Relaxed structures: Ge3STe2

In Ge3STe2, every Ge atom was replaced by Sn or Pb. Each began in the structure of Ge3STe2, and the atoms and the lattice relaxed within its symmetry.

Ge3STe2 (Cm), relaxed in r2SCAN (our DFT code):
{"group": "Cm", "cell": {"a": 7.778, "b": 4.068, "c": 9.876, "beta": 93.67}, "sites": [["Ge", "2a", 0.0113, 0, 0.9774], ["Ge", "2a", 0.1806, 0.5, 0.3307], ["Ge", "2a", 0.3547, 0, 0.686], ["S", "2a", 0.1071, 0.5, 0.8457], ["Te", "2a", 0.2962, 0, 0.1636], ["Te", "2a", 0.4661, 0.5, 0.5176]]}

Ge3STe2 (Cm), relaxed in N12 (VASP):
{"group": "Cm", "cell": {"a": 7.605, "b": 4.026, "c": 9.8, "beta": 93.14}, "sites": [["Ge", "2a", 0.0108, 0, 0.977], ["Ge", "2a", 0.1785, 0.5, 0.3311], ["Ge", "2a", 0.3524, 0, 0.6871], ["S", "2a", 0.1089, 0.5, 0.8452], ["Te", "2a", 0.2982, 0, 0.1633], ["Te", "2a", 0.4671, 0.5, 0.5173]]}

Ge3STe2 (Cm), relaxed in r2SCAN+rVV10 (our DFT code):
{"group": "Cm", "cell": {"a": 7.561, "b": 4.059, "c": 9.823, "beta": 92.66}, "sites": [["Ge", "2a", 0.0094, 0, 0.9775], ["Ge", "2a", 0.1768, 0.5, 0.3317], ["Ge", "2a", 0.3512, 0, 0.6876], ["S", "2a", 0.1117, 0.5, 0.8442], ["Te", "2a", 0.299, 0, 0.1627], ["Te", "2a", 0.4679, 0.5, 0.5173]]}

Ge3STe2 (Cm), relaxed in HSE06 (our DFT code):
{"group": "Cm", "cell": {"a": 7.633, "b": 4.061, "c": 9.871, "beta": 93.07}, "sites": [["Ge", "2a", 0.0102, 0, 0.9773], ["Ge", "2a", 0.1778, 0.5, 0.3313], ["Ge", "2a", 0.3523, 0, 0.6868], ["S", "2a", 0.1107, 0.5, 0.8448], ["Te", "2a", 0.2979, 0, 0.1636], ["Te", "2a", 0.4671, 0.5, 0.5173]]}

Ge3STe2 (Cm), relaxed in HISS (our DFT code):
{"group": "Cm", "cell": {"a": 7.849, "b": 4.033, "c": 9.829, "beta": 94.5}, "sites": [["Ge", "2a", 0.0124, 0, 0.9769], ["Ge", "2a", 0.1824, 0.5, 0.33], ["Ge", "2a", 0.3562, 0, 0.6854], ["S", "2a", 0.1056, 0.5, 0.8463], ["Te", "2a", 0.2944, 0, 0.1643], ["Te", "2a", 0.4649, 0.5, 0.518]]}

Ge3STe2 (Cm), relaxed in optB88-vdW (CP2K):
{"group": "Cm", "cell": {"a": 7.818, "b": 4.151, "c": 10.097, "beta": 93.01}, "sites": [["Ge", "2a", 0.0122, 0, 0.976], ["Ge", "2a", 0.1773, 0.5, 0.3316], ["Ge", "2a", 0.3516, 0, 0.6886], ["S", "2a", 0.1128, 0.5, 0.8433], ["Te", "2a", 0.2971, 0, 0.1632], ["Te", "2a", 0.4649, 0.5, 0.5182]]}

Sn3STe2 (Cm), relaxed in N12 (VASP):
{"group": "Cm", "cell": {"a": 7.793, "b": 4.337, "c": 10.497, "beta": 91.08}, "sites": [["S", "2a", 0.1241, 0.5, 0.8406], ["Sn", "2a", 0.0058, 0, 0.9779], ["Sn", "2a", 0.1677, 0.5, 0.3343], ["Sn", "2a", 0.3429, 0, 0.6914], ["Te", "2a", 0.3047, 0, 0.1608], ["Te", "2a", 0.4708, 0.5, 0.516]]}

Sn3STe2 (Cm), relaxed in r2SCAN+rVV10 (our DFT code):
{"group": "Cm", "cell": {"a": 7.726, "b": 4.353, "c": 10.527, "beta": 90.77}, "sites": [["S", "2a", 0.1289, 0.5, 0.8399], ["Sn", "2a", 0.0027, 0, 0.9782], ["Sn", "2a", 0.1646, 0.5, 0.3347], ["Sn", "2a", 0.3387, 0, 0.6917], ["Te", "2a", 0.3074, 0, 0.1602], ["Te", "2a", 0.4737, 0.5, 0.5162]]}

Sn3STe2 (Cm), relaxed in HSE06 (our DFT code):
{"group": "Cm", "cell": {"a": 7.838, "b": 4.362, "c": 10.574, "beta": 91.19}, "sites": [["S", "2a", 0.1243, 0.5, 0.8408], ["Sn", "2a", 0.0057, 0, 0.9784], ["Sn", "2a", 0.1675, 0.5, 0.3341], ["Sn", "2a", 0.3428, 0, 0.6904], ["Te", "2a", 0.3046, 0, 0.1615], ["Te", "2a", 0.471, 0.5, 0.5158]]}

Sn3STe2 (Cm), relaxed in HISS (our DFT code):
{"group": "Cm", "cell": {"a": 8.006, "b": 4.336, "c": 10.547, "beta": 92.38}, "sites": [["S", "2a", 0.1177, 0.5, 0.8437], ["Sn", "2a", 0.0092, 0, 0.9773], ["Sn", "2a", 0.172, 0.5, 0.332], ["Sn", "2a", 0.348, 0, 0.6877], ["Te", "2a", 0.3007, 0, 0.1634], ["Te", "2a", 0.4684, 0.5, 0.5168]]}

Sn3STe2 (Cm), relaxed in optB88-vdW (CP2K):
{"group": "Cm", "cell": {"a": 8.058, "b": 4.448, "c": 10.821, "beta": 91.45}, "sites": [["S", "2a", 0.1234, 0.5, 0.8408], ["Sn", "2a", 0.0077, 0, 0.9784], ["Sn", "2a", 0.1695, 0.5, 0.3338], ["Sn", "2a", 0.3432, 0, 0.6898], ["Te", "2a", 0.3032, 0, 0.162], ["Te", "2a", 0.4691, 0.5, 0.5162]]}

Pb3STe2 (P-3m1), relaxed in r2SCAN (our DFT code):
{"group": "P-3m1", "cell": {"a": 4.488, "c": 10.98}, "sites": [["Pb", "1a", 0, 0, 0], ["Pb", "2d", "1/3", "2/3", 0.6443], ["S", "1b", 0, 0, 0.5], ["Te", "2d", "1/3", "2/3", 0.1776]]}

Pb3STe2 (P-3m1), relaxed in N12 (VASP):
{"group": "P-3m1", "cell": {"a": 4.449, "c": 10.919}, "sites": [["Pb", "1b", 0, 0, 0.5], ["Pb", "2d", "1/3", "2/3", 0.8557], ["S", "1a", 0, 0, 0], ["Te", "2d", "1/3", "2/3", 0.3225]]}

Pb3STe2 (P-3m1), relaxed in r2SCAN+rVV10 (our DFT code):
{"group": "P-3m1", "cell": {"a": 4.46, "c": 10.901}, "sites": [["Pb", "1b", 0, 0, 0.5], ["Pb", "2d", "1/3", "2/3", 0.8561], ["S", "1a", 0, 0, 0], ["Te", "2d", "1/3", "2/3", 0.3222]]}

Pb3STe2 (P-3m1), relaxed in HISS (our DFT code):
{"group": "P-3m1", "cell": {"a": 4.462, "c": 10.933}, "sites": [["Pb", "1a", 0, 0, 0], ["Pb", "2d", "1/3", "2/3", 0.6449], ["S", "1b", 0, 0, 0.5], ["Te", "2d", "1/3", "2/3", 0.1771]]}

Pb3STe2 (P-3m1), relaxed in optB88-vdW (CP2K):
{"group": "P-3m1", "cell": {"a": 4.544, "c": 11.144}, "sites": [["Pb", "1b", 0, 0, 0.5], ["Pb", "2d", "1/3", "2/3", 0.8553], ["S", "1a", 0, 0, 0], ["Te", "2d", "1/3", "2/3", 0.3225]]}

Sn3STe2 (C2/m), held on the lattice of Ge3STe2, relaxed in r2SCAN (our DFT code):
{"group": "C2/m", "cell": {"a": 7.782, "b": 4.066, "c": 9.875, "beta": 93.69}, "sites": [["S", "2d", 0, 0.5, 0.5], ["Sn", "2b", 0, 0.5, 0], ["Sn", "4i", 0.1646, 0, 0.3605], ["Te", "4i", 0.1674, 0, 0.8198]]}

Sn3STe2 (C2/m), held on the lattice of Ge3STe2, relaxed in PBEsol (our DFT code):
{"group": "C2/m", "cell": {"a": 7.241, "b": 4.048, "c": 9.794, "beta": 91.09}, "sites": [["S", "2d", 0, 0.5, 0.5], ["Sn", "2b", 0, 0.5, 0], ["Sn", "4i", 0.1663, 0, 0.3623], ["Te", "4i", 0.1668, 0, 0.8182]]}

Sn3STe2 (C2/m), held on the lattice of Ge3STe2, relaxed in N12 (VASP):
{"group": "C2/m", "cell": {"a": 7.605, "b": 4.025, "c": 9.8, "beta": 93.14}, "sites": [["S", "2d", 0, 0.5, 0.5], ["Sn", "2b", 0, 0.5, 0], ["Sn", "4i", 0.1661, 0, 0.3632], ["Te", "4i", 0.1669, 0, 0.8181]]}

Sn3STe2 (C2/m), held on the lattice of Ge3STe2, relaxed in r2SCAN+rVV10 (our DFT code):
{"group": "C2/m", "cell": {"a": 7.561, "b": 4.059, "c": 9.823, "beta": 92.67}, "sites": [["S", "2d", 0, 0.5, 0.5], ["Sn", "2b", 0, 0.5, 0], ["Sn", "4i", 0.1658, 0, 0.3608], ["Te", "4i", 0.1671, 0, 0.8193]]}

Sn3STe2 (C2/m), held on the lattice of Ge3STe2, relaxed in HSE06 (our DFT code):
{"group": "C2/m", "cell": {"a": 7.633, "b": 4.06, "c": 9.873, "beta": 93.08}, "sites": [["S", "2d", 0, 0.5, 0.5], ["Sn", "2b", 0, 0.5, 0], ["Sn", "4i", 0.1644, 0, 0.3608], ["Te", "4i", 0.1673, 0, 0.8195]]}

Sn3STe2 (C2/m), held on the lattice of Ge3STe2, relaxed in HISS (our DFT code):
{"group": "C2/m", "cell": {"a": 7.849, "b": 4.034, "c": 9.829, "beta": 94.51}, "sites": [["S", "2d", 0, 0.5, 0.5], ["Sn", "2b", 0, 0.5, 0], ["Sn", "4i", 0.1635, 0, 0.3605], ["Te", "4i", 0.1674, 0, 0.82]]}

Sn3STe2 (C2/m), held on the lattice of Ge3STe2, relaxed in optB88-vdW (CP2K):
{"group": "C2/m", "cell": {"a": 7.818, "b": 4.152, "c": 10.096, "beta": 93.01}, "sites": [["S", "2d", 0, 0.5, 0.5], ["Sn", "2b", 0, 0.5, 0], ["Sn", "4i", 0.1644, 0, 0.3593], ["Te", "4i", 0.1673, 0, 0.8203]]}
